NpC6 (P4/mmm)

This crystal was derived from NpB6 (Pm-3m) by replacing B by C.

How was it computed?
Our DFT code relaxed the cell in PBEsol, with our DFT code's soft PAW datasets, plane waves to 420 eV, Gaussian smearing of 0.1 eV. That geometry also served for PBEsol+SOC (VASP).

Computing times, on virtual CPUs of a shared AMD EPYC server
Method | k-points | One run
PBEsol (our DFT code) | 8×8×4 | 83 s on 1 CPU
PBEsol+SOC (VASP) | 8×8×4 | not given
r2SCAN (VASP) | 8×8×4 | not given
HSE06 (our DFT code) | 5×5×2 | 37 s on 8 CPUs
One run is the wall time to compute the 14-atom cell from scratch, at fixed geometry with those k-points, plus any analysis of its bands, orbitals and charges, which differs between methods.

The cell's proportions changed by 34% as it relaxed. A machine-learned potential finds that this structure, once disturbed, distorts and gains at least 1392 meV per atom. The formation energy's elemental references include diamond-cubic C. Several 5f metals to which DFT gives moments, such as δ-Pu and UAl2, really have no magnetic order. Spin-orbit coupling is strong in a 5f shell, and a method leaves it out unless its name or settings say otherwise. Spin-orbit coupling splits 5f bands by about 1 eV, so the gaps, masses and densities of states of a method without it are rough. PBEsol: Without a Hubbard U, the 5f levels lie too near the Fermi level, and PBEsol's volumes for magnetic 5f compounds are typically 4 to 5% below the measured ones. PBEsol+SOC: Without a Hubbard U, the 5f levels lie too near the Fermi level. The density of states is a broadened average over interpolated bands, and can be 20% or more from the value at the Fermi level itself. Bulk NpC6 was computed with one antiparallel order, which can lower its symmetry. At its relaxed geometry under PBEsol, the parallel order ends about 25 meV per magnetic atom lower, so the moment, gap and stability given are not the ground state's.

Where are the atoms?
The crystal is tetragonal, P4/mmm (No. 123), with a = 4.380 Å, c = 3.260 Å. Its sites are C 4o (0.158, 1/2, 1/2), 2h (1/2, 1/2, 0.220); Np 1a (0, 0, 0).

What does the calculation predict?
Property | Method and value
Formation energy (eV/atom) | PBEsol gives 2.016
Volume per atom (Å³) | PBEsol gives 8.94
Density of states within 0.4 eV of E_F (states/eV per atom) | PBEsol gives 0.90, PBEsol+SOC gives 0.81

It has no band gap in PBEsol, and the states at the Fermi level are mainly Np f. r2SCAN in the program VASP disagrees on the density of states within 0.4 eV of E_F, giving 0.36 states/eV per atom.

What is known of its stability?
In PBEsol it is unstable against its elements.